Relaxed structures: CsKPdCl4

In CsKPdCl4, a fraction x of the Cl atoms was replaced by I. Every composition used one cell of 7 atoms with 4 of these sites, and the atoms and the lattice relaxed.

CsKPdCl4 (Pmmm), relaxed in HSE06 (our DFT code):
{"group": "Pmmm", "cell": {"a": 4.39, "b": 7.11, "c": 7.748}, "sites": [["Cl", "4v", 0.5, 0.2323, 0.2911], ["Cs", "1a", 0, 0, 0], ["K", "1g", 0, 0.5, 0.5], ["Pd", "1d", 0.5, 0, 0.5]]}

CsKPdCl4 (Pmmm), relaxed in TM (VASP):
{"group": "Pmmm", "cell": {"a": 4.2, "b": 6.964, "c": 7.637}, "sites": [["Cl", "4v", 0.5, 0.2385, 0.2882], ["Cs", "1a", 0, 0, 0], ["K", "1g", 0, 0.5, 0.5], ["Pd", "1d", 0.5, 0, 0.5]]}

CsKPdCl4 (Pmmm), relaxed in HISS (our DFT code):
{"group": "Pmmm", "cell": {"a": 4.333, "b": 7.086, "c": 7.711}, "sites": [["Cl", "4v", 0.5, 0.2324, 0.2906], ["Cs", "1a", 0, 0, 0], ["K", "1g", 0, 0.5, 0.5], ["Pd", "1d", 0.5, 0, 0.5]]}

CsKPdICl3 (Pm), relaxed in PBEsol (our DFT code):
{"group": "Pm", "cell": {"a": 7.145, "b": 4.416, "c": 7.718, "beta": 97.3}, "sites": [["Cl", "1b", 0.2179, 0.5, 0.3029], ["Cl", "1b", 0.7494, 0.5, 0.2698], ["Cl", "1b", 0.7792, 0.5, 0.6899], ["Cs", "1a", 0.9663, 0, 0.0152], ["I", "1b", 0.2691, 0.5, 0.7519], ["K", "1a", 0.519, 0, 0.4724], ["Pd", "1b", 0.999, 0.5, 0.4978]]}

CsKPdICl3 (Pm), relaxed in r2SCAN (our DFT code):
{"group": "Pm", "cell": {"a": 7.238, "b": 4.438, "c": 7.881, "beta": 98.07}, "sites": [["Cl", "1b", 0.2171, 0.5, 0.3062], ["Cl", "1b", 0.7481, 0.5, 0.2704], ["Cl", "1b", 0.7811, 0.5, 0.6865], ["Cs", "1a", 0.9631, 0, 0.015], ["I", "1b", 0.271, 0.5, 0.7526], ["K", "1a", 0.5195, 0, 0.4708], ["Pd", "1b", 0.0001, 0.5, 0.4985]]}

CsKPdICl3 (Pm), relaxed in HISS (our DFT code):
{"group": "Pm", "cell": {"a": 7.298, "b": 4.45, "c": 7.89, "beta": 97.14}, "sites": [["Cl", "1b", 0.214, 0.5, 0.3057], ["Cl", "1b", 0.7543, 0.5, 0.2743], ["Cl", "1b", 0.7833, 0.5, 0.6875], ["Cs", "1a", 0.9659, 0, 0.0143], ["I", "1b", 0.2652, 0.5, 0.7477], ["K", "1a", 0.5181, 0, 0.4722], ["Pd", "1b", 0.9993, 0.5, 0.4983]]}

CsKPdI2Cl2 (P2/m), relaxed in PBEsol (our DFT code):
{"group": "P2/m", "cell": {"a": 7.223, "b": 4.568, "c": 7.858, "beta": 103.94}, "sites": [["Cl", "2n", 0.209, 0.5, 0.3206], ["Cs", "1a", 0, 0, 0], ["I", "2n", 0.2919, 0.5, 0.7723], ["K", "1g", 0.5, 0, 0.5], ["Pd", "1f", 0, 0.5, 0.5]]}

CsKPdI2Cl2 (P2/m), relaxed in r2SCAN (our DFT code):
{"group": "P2/m", "cell": {"a": 7.363, "b": 4.583, "c": 8.065, "beta": 103.76}, "sites": [["Cl", "2n", 0.2073, 0.5, 0.3224], ["Cs", "1a", 0, 0, 0], ["I", "2n", 0.2895, 0.5, 0.7675], ["K", "1g", 0.5, 0, 0.5], ["Pd", "1f", 0, 0.5, 0.5]]}

CsKPdI2Cl2 (P2/m), relaxed in TM (VASP):
{"group": "P2/m", "cell": {"a": 7.244, "b": 4.502, "c": 7.921, "beta": 103.96}, "sites": [["Cl", "2n", 0.2103, 0.5, 0.3203], ["Cs", "1a", 0, 0, 0], ["I", "2n", 0.294, 0.5, 0.7711], ["K", "1g", 0.5, 0, 0.5], ["Pd", "1f", 0, 0.5, 0.5]]}

CsKPdI2Cl2 (P2/m), relaxed in HISS (our DFT code):
{"group": "P2/m", "cell": {"a": 7.431, "b": 4.587, "c": 8.073, "beta": 102.75}, "sites": [["Cl", "2n", 0.2043, 0.5, 0.3216], ["Cs", "1a", 0, 0, 0], ["I", "2n", 0.2821, 0.5, 0.762], ["K", "1g", 0.5, 0, 0.5], ["Pd", "1f", 0, 0.5, 0.5]]}

CsKPdI3Cl (Pm), relaxed in PBEsol (our DFT code):
{"group": "Pm", "cell": {"a": 7.616, "b": 4.647, "c": 8.12, "beta": 96.46}, "sites": [["Cl", "1b", 0.7829, 0.5, 0.6931], ["Cs", "1a", 0.9724, 0, 0.9768], ["I", "1b", 0.2261, 0.5, 0.2962], ["I", "1b", 0.2549, 0.5, 0.7451], ["I", "1b", 0.7407, 0.5, 0.2621], ["K", "1a", 0.5272, 0, 0.5221], ["Pd", "1b", 0.9957, 0.5, 0.5045]]}

CsKPdI3Cl (Pm), relaxed in r2SCAN (our DFT code):
{"group": "Pm", "cell": {"a": 7.75, "b": 4.683, "c": 8.312, "beta": 97.02}, "sites": [["Cl", "1b", 0.7846, 0.5, 0.6898], ["Cs", "1a", 0.9706, 0, 0.9761], ["I", "1b", 0.2244, 0.5, 0.2995], ["I", "1b", 0.2552, 0.5, 0.7447], ["I", "1b", 0.7407, 0.5, 0.2634], ["K", "1a", 0.5279, 0, 0.5224], ["Pd", "1b", 0.9965, 0.5, 0.5042]]}

CsKPdI3Cl (Pm), relaxed in HISS (our DFT code):
{"group": "Pm", "cell": {"a": 7.791, "b": 4.695, "c": 8.316, "beta": 96.19}, "sites": [["Cl", "1b", 0.7877, 0.5, 0.6902], ["Cs", "1a", 0.9719, 0, 0.9778], ["I", "1b", 0.2225, 0.5, 0.2983], ["I", "1b", 0.2499, 0.5, 0.7402], ["I", "1b", 0.7453, 0.5, 0.2673], ["K", "1a", 0.5264, 0, 0.5222], ["Pd", "1b", 0.9964, 0.5, 0.504]]}

CsKPdI4 (Pmmm), relaxed in PBEsol (our DFT code):
{"group": "Pmmm", "cell": {"a": 4.794, "b": 7.871, "c": 8.329}, "sites": [["Cs", "1a", 0, 0, 0], ["I", "4v", 0.5, 0.237, 0.2805], ["K", "1g", 0, 0.5, 0.5], ["Pd", "1d", 0.5, 0, 0.5]]}

CsKPdI4 (Pmmm), relaxed in r2SCAN (our DFT code):
{"group": "Pmmm", "cell": {"a": 4.826, "b": 8.027, "c": 8.547}, "sites": [["Cs", "1a", 0, 0, 0], ["I", "4v", 0.5, 0.2356, 0.2832], ["K", "1g", 0, 0.5, 0.5], ["Pd", "1d", 0.5, 0, 0.5]]}

CsKPdI4 (Pmmm), relaxed in TM (VASP):
{"group": "Pmmm", "cell": {"a": 4.697, "b": 7.922, "c": 8.427}, "sites": [["Cs", "1a", 0, 0, 0], ["I", "4v", 0.5, 0.2376, 0.2821], ["K", "1g", 0, 0.5, 0.5], ["Pd", "1d", 0.5, 0, 0.5]]}

CsKPdI4 (Pmmm), relaxed in HISS (our DFT code):
{"group": "Pmmm", "cell": {"a": 4.854, "b": 8.037, "c": 8.531}, "sites": [["Cs", "1a", 0, 0, 0], ["I", "4v", 0.5, 0.2331, 0.2841], ["K", "1g", 0, 0.5, 0.5], ["Pd", "1d", 0.5, 0, 0.5]]}
